BaPbOTe (R3m)

BaPbOTe was built from BaSrOS (R3m; itself made from BaO by substitution) by replacing Sr by Pb, then replacing S by Te.

How was it computed?
PBE: plane-wave DFT (VASP), gave the structure
HSE06@PBE: hybrid DFT (GPAW), at the PBE geometry
MACE-MPA-0: machine-learned potential, relaxed for itself
rSCAN: meta-GGA DFT (VASP), at the PBE geometry

Computing times, on virtual CPUs of a shared server
Method | k-points | One run
PBE (VASP) | 8×8×8 | not given
rSCAN (VASP) | 8×8×8 | not given
HSE06@PBE (GPAW) | 5×5×5 | 11 min on 6 CPUs
MACE-MPA-0 | n/a | under 1 s on 1 CPU
One run is the wall time to compute the 4-atom cell from scratch, at fixed geometry with those k-points, plus any analysis of its bands, orbitals and charges, which differs between methods.

A machine-learned potential finds that this structure, once disturbed, distorts and gains at least 84 meV per atom. The HSE06@PBE k-mesh misses a band edge, which was reached by a step of 0.10 eV along the PBE bands. Spin-orbit coupling is left out of the properties listed below, though the crystal holds Pb and Te. In PBE, the valence edge lies off the points of symmetry and was only roughly located, which at times puts the hole mass 10% or more off.

Where are the atoms?
The crystal is trigonal (R3m). Its primitive cell in extended XYZ format, in Å:
4
Lattice="0 -2.1452 -3.7156 0 -4.2904 0 -7.4133 2.1452 1.2385" pbc="T T T"
O -1.617 -4.29 -2.477
Te -5.337 0 0
Pb -3.503 -2.145 -1.239
Ba -0.664 0 0

Ba has 3 O at 2.65 Å.

What does the calculation predict?
Property | Method and value
Band gap (eV) | PBE gives 1.74, HSE06@PBE gives 2.40, rSCAN gives 2.15
Formation energy (eV/atom) | PBE gives −1.330, MACE-MPA-0 gives −1.410
Volume per atom (Å³) | PBE gives 29.54, MACE-MPA-0 gives 29.18
Bulk modulus (GPa) | MACE-MPA-0 gives 41
Harmonic-mean electron mass (m_e) | PBE gives 0.193
Harmonic-mean hole mass (m_e) | PBE gives 0.86

In PBE the gap is nearly direct; the valence edge is mainly Te p; the conduction edge is mainly Pb p and Te s.

What is known of its stability?
At 0 K, PBE finds no imaginary vibration at the zone centre, though MACE-MPA-0 finds a vibration that is very soft or unstable.